Computed properties of MnAuPd (I4mm)

MnAuPd was derived from MnAuAg (I4mm) by replacing Ag by Pd.

Structure relaxed by PBEsol in the program VASP. Also run on that structure: rSCAN (GPAW). Relaxed separately: the machine-learned potential PET-OMat-S.

Computing times, on virtual CPUs of a shared Intel Xeon server
Method | k-points | One run
PBEsol (VASP) | 11×11×11 | not given
rSCAN (GPAW) | 11×11×11 | 4.8 min on 8 CPUs
RPA@PBEsol (VASP) | n/a | not given
PET-OMat-S | n/a | under 1 s on 1 CPU
PBEsol+DMFT (w2dynamics) | 16×16×16 | not given
One run is the wall time to compute the 3-atom cell from scratch, at fixed geometry with those k-points, plus any analysis of its bands, orbitals and charges, which differs between methods. The RPA's time for a cell covers about twenty starts of its program, on the primitive cell and several k-meshes, which count as one run. DMFT's k-points and times are for primitive cells, which can have fewer atoms, and one run covers its bands and all the iterations of its loop.

The formation energy's elemental references include antiferromagnetic fcc Mn. The anisotropy is the energy with the spins across an axis, as a mean over such directions, less that with them along it. Here that axis is the crystal's main axis of symmetry. It is the spin-orbit part alone, with no dipolar or shape energy, for a perfectly ordered crystal at 0 K, from the magnetic force theorem on a finer k-mesh than the one listed (in the first method, 21×21×21). In tests on 17 metals, PBEsol gave the measured sign for 16, but came within a factor of two for only 10. Bulk MnAuPd was computed with parallel spins. At its relaxed geometry under PBEsol, the lower of two antiparallel starts ends about 20 meV per magnetic atom lower, so the moment, gap and stability given are not the ground state's.

Property | Method and value
Formation energy (eV/atom) | PBEsol gives −0.119, PET-OMat-S gives −0.211
Spin moment per atom (μB) | PBEsol gives 1.35, rSCAN gives 1.42
Volume per atom (Å³) | PBEsol gives 15.18, PET-OMat-S gives 15.99
Magnetocrystalline anisotropy (positive for an easy axis), in meV/atom | PBEsol gives −0.406

It has no band gap in PBEsol, and the states at the Fermi level are mainly Mn d and Pd d. Dynamical mean-field theory (PBEsol+DMFT in w2dynamics; U = 6 eV and J = 0.76 eV on Mn d; U = 5.1 eV and J = 0.7 eV on Pd d) describes the paramagnet at 600 K. Such results depend on U and J. The paramagnet is a bad metal, in which d electrons of Mn scatter too strongly to form quasiparticles, so it has no mass enhancement. It has unscreened d moments of up to 3.9 μB.

At 0 K, PBEsol finds it unstable against strain. The RPA's numerical error is about 5 meV per atom in a crystal with a clear gap and 15 in one without (40 in a magnetic metal), or at times three times that, so it doesn't resolve smaller differences. Its formation energies count from magnetic elements whose own energies can be 0.1 to 0.2 eV per atom off. In RPA@PBEsol (VASP), at the PBEsol geometry and so with some strain energy, this crystal's formation energy from the elements is −0.305 eV/atom.

The crystal is tetragonal (I4mm). Its primitive cell in JSON:
{"lattice_angstrom": [[0.0, -3.2252, 0.0], [-3.2252, 0.0, 0.0], [1.6126, -1.6126, -4.3767]], "species": ["Mn", "Pd", "Au"], "fractional": [[0.992, 0.008, 0.0159], [0.3388, 0.6612, 0.3224], [0.6569, 0.3431, 0.6861]]}